Relaxed structures from a DFT study of interstitial C in TiO2 (P42/mnm)

They can include metastable forms and reference structures, such as a clean host or a free molecule. Learned potentials proposed many of the starting structures, and made any amorphous part.

A periodic cell (CO52Ti26), relaxed in DD-RSH-CAM:
79
Lattice="9.1927 0 -2.9531 0 4.5963 -8.8593 4.5963 9.1927 0" pbc="T T T"
Ti 7.06 6.854 -10.377
Ti 11.57 11.504 -10.359
O 8.342 5.492 -10.312
O 10.121 8.376 -10.329
O 8.329 10.11 -10.336
O 10.096 12.967 -10.321
C 7.093 13.338 -9.483
Ti 9.202 4.616 -8.898
O 10.601 6.023 -8.879
O 6.025 6.055 -8.875
O 3.225 7.793 -8.872
O 7.815 7.814 -8.864
Ti 4.677 9.204 -8.872
Ti 9.254 9.191 -8.918
O 12.384 12.413 -8.859
Ti 4.962 13.717 -8.94
Ti 4.881 4.655 -8.755
O 1.302 6.191 -8.796
O 10.593 10.645 -8.848
O 5.978 10.653 -8.808
O 7.855 12.469 -8.73
O 8.31 5.51 -7.39
Ti 2.353 6.919 -7.363
O 5.502 8.33 -7.391
O 10.057 8.315 -7.39
O 3.7 10.098 -7.377
O 8.307 10.124 -7.37
O 12.862 10.11 -7.441
Ti 11.508 11.477 -7.399
O 0.939 3.69 -7.325
O 5.531 3.73 -7.336
O 3.74 5.522 -7.348
Ti 11.394 6.864 -7.333
Ti 6.961 6.972 -7.335
Ti 6.865 11.38 -7.256
O 12.261 7.83 -5.967
O 3.193 3.18 -5.855
O 7.797 3.194 -5.902
Ti 9.135 4.609 -5.935
O 6.017 6.041 -5.933
O 10.591 6.002 -5.899
O 3.188 7.805 -5.9
O 7.797 7.83 -5.927
Ti 4.532 9.139 -5.911
Ti 9.192 9.266 -5.942
O 6.014 10.589 -5.855
O 10.614 10.6 -5.906
Ti 4.505 4.611 -5.847
O 5.461 8.321 -4.458
O 8.331 0.927 -4.437
Ti 6.948 2.25 -4.409
O 0.909 3.712 -4.403
O 5.487 3.712 -4.431
O 10.09 3.76 -4.433
O 3.682 5.478 -4.417
O 8.302 5.501 -4.442
Ti 6.812 6.922 -4.43
Ti 11.634 6.876 -4.419
O 10.102 8.312 -4.439
O 8.334 10.08 -4.404
Ti 2.288 2.312 -4.332
Ti 9.262 9.056 -3.066
O 7.807 3.202 -2.96
Ti 4.698 4.565 -2.961
Ti 9.173 4.743 -2.952
O 5.999 5.982 -3.037
O 10.599 6.051 -2.967
O 7.821 7.784 -3.027
Ti 4.5 9.226 -2.966
O 1.389 1.418 -2.921
O 6.003 1.425 -2.922
O 3.231 3.127 -2.887
O 12.408 7.763 -2.941
O 5.183 8.113 -1.712
O 5.523 3.757 -1.465
O 3.724 5.501 -1.491
Ti 6.865 6.953 -1.499
Ti 2.176 2.449 -1.426
O 3.303 0.549 -1.139

A periodic cell (CO52Ti26, charge +3, net moment 1 μB), relaxed in DD-RSH-CAM:
79
Lattice="9.1927 0 -2.9531 0 4.5963 -8.8593 4.5963 9.1927 0" pbc="T T T"
O 8.288 5.431 -10.341
Ti 7.123 6.859 -10.312
O 10.091 8.287 -10.337
O 8.283 10.034 -10.314
O 10.134 12.818 -10.325
Ti 11.509 11.456 -10.243
O 5.831 6.112 -8.958
Ti 9.288 4.537 -8.88
O 10.59 5.993 -8.903
O 7.821 12.322 -8.855
Ti 4.622 4.411 -8.823
O 7.808 7.738 -8.83
O 3.4 7.766 -8.817
Ti 9.227 9.183 -8.813
Ti 4.626 9.423 -8.777
O 6.012 10.639 -8.844
O 10.581 10.566 -8.817
O 12.388 12.322 -8.843
O 0.91 3.719 -7.407
O 5.517 3.708 -7.354
O 3.66 5.446 -7.427
O 8.233 5.44 -7.413
Ti 11.356 6.875 -7.398
Ti 2.388 7.001 -7.355
Ti 6.761 6.954 -7.387
O 10.069 8.268 -7.37
O 8.287 10.054 -7.362
O 5.529 8.361 -7.343
O 3.693 10.076 -7.333
O 12.884 10.06 -7.336
Ti 11.505 11.45 -7.322
Ti 6.934 11.499 -7.283
Ti 9.008 4.625 -6.01
O 3.213 3.205 -5.924
O 7.739 3.151 -5.864
Ti 4.518 4.613 -5.943
O 10.552 5.941 -5.903
O 5.969 6.034 -5.908
O 3.167 7.755 -5.935
O 7.766 7.759 -5.907
Ti 9.105 9.216 -5.862
O 5.977 10.601 -5.919
O 10.537 10.601 -5.882
Ti 4.721 9.246 -5.818
Ti 6.903 6.876 -4.46
Ti 6.704 2.339 -4.391
O 10.013 3.462 -4.407
O 0.859 3.722 -4.411
O 5.486 3.754 -4.438
O 8.301 5.437 -4.426
O 3.669 5.494 -4.442
Ti 11.382 6.756 -4.419
O 5.501 8.336 -4.367
O 10.098 8.258 -4.435
O 12.719 9.941 -4.388
O 8.281 10.002 -4.378
Ti 2.301 2.333 -4.284
O 7.767 3.145 -2.962
Ti 4.595 4.784 -3.01
O 10.566 5.92 -2.969
O 3.14 7.717 -2.972
Ti 9.224 9.013 -2.974
Ti 13.627 9.039 -2.992
Ti 9.118 4.638 -2.857
O 6.013 6.024 -2.947
O 7.815 7.719 -2.945
O 12.357 7.703 -2.93
Ti 4.378 9.065 -2.91
O 5.81 1.513 -2.816
O 3.431 3.19 -2.838
O 1.164 1.596 -2.563
O 3.707 0.674 -1.465
O 3.713 5.531 -1.458
Ti 6.859 6.957 -1.457
O 5.446 8.258 -1.47
C 1.051 2.207 -1.444
Ti 4.211 2.41 -1.422
O 5.514 3.763 -1.433
O 1.175 1.591 -0.335
